Mn3AgAs (P-4m2)

This crystal was built from Mn3PtN (Pm-3m) by replacing N by As, then replacing Pt by Ag.

How was it computed?
PBEsol: plane-wave DFT (our DFT code), gave the structure
HSE06: hybrid DFT (our DFT code), relaxed for itself

Computing times, on virtual CPUs of a shared AMD EPYC server
Method | k-points | One run
PBEsol (our DFT code) | 8×8×3 | 90 s on 1 CPU
r2SCAN (our DFT code) | 8×8×3 | 94 s on 1 CPU
r2SCAN+SOC (VASP) | 8×8×3 | not given
MS1 (VASP) | 8×8×3 | not given
HSE06 (our DFT code) | 8×8×3 | 98 s on 16 CPUs
PBEsol+DMFT (w2dynamics) | 12×12×10 | not given
One run is the wall time to compute the 10-atom cell from scratch, at fixed geometry with those k-points, plus any analysis of its bands, orbitals and charges, which differs between methods. DMFT's k-points and times are for primitive cells, which can have fewer atoms, and one run covers its bands and all the iterations of its loop.

A machine-learned potential finds that this structure, once disturbed, distorts and gains at least 307 meV per atom. The formation energy's elemental references include antiferromagnetic fcc Mn. HSE06 tends to make a metal's bands too wide and its moments too large, so a GGA is often nearer to measurement. The density of states is a broadened average over interpolated bands, and can be 20% or more from the value at the Fermi level itself. Bulk Mn3AgAs was computed with one antiparallel order, which can lower its symmetry. At its relaxed geometry under PBEsol, the parallel order ends about 230 meV per magnetic atom higher, and no other order was tried.

Where are the atoms?
data_Mn3AgAs
_symmetry_space_group_name_H-M 'P-4m2'
_symmetry_Int_Tables_number 115
_cell_length_a 4.212
_cell_length_b 4.212
_cell_length_c 5.212
_cell_angle_alpha 90
_cell_angle_beta 90
_cell_angle_gamma 90
loop_
_atom_site_label
_atom_site_fract_x
_atom_site_fract_y
_atom_site_fract_z
As1 0.5 0.5 0.5
Mn1 0 0.5 0.2922
Mn2 0.5 0.5 0
Ag1 0 0 0

What does the calculation predict?
Property | PBEsol | HSE06
Formation energy (eV/atom) | 0.577 | 0.087
Volume per atom (Å³) | 18.50 | 22.69
Density of states within 0.4 eV of E_F (states/eV per atom) | 0.84 | 0.34

It has no band gap in PBEsol, and the states at the Fermi level are mainly Mn d. It has none in HSE06 either. LDA in the program VASP disagrees on the formation energy, giving 0.781 eV/atom. TM in the program VASP has no result, as its relaxation didn't settle in 14 steps. The machine-learned potential MACE-MPA-0 has no result, as it relaxes the parent to another structure. Dynamical mean-field theory (PBEsol+DMFT in w2dynamics; U = 6 eV and J = 0.76 eV on Mn d; a static U of 2 eV on As p) describes the paramagnet at 600 K. Such results depend on U and J, and some true Mott insulators stay metals. The paramagnet is a bad metal, in which d electrons of Mn scatter too strongly to form quasiparticles, so it has no mass enhancement. It has unscreened d moments of up to 3.6 μB.

What is known of its stability?
At 0 K, PBEsol finds it unstable, with imaginary vibration at the zone centre (down to 38i cm⁻¹). In PBEsol it is unstable against its elements.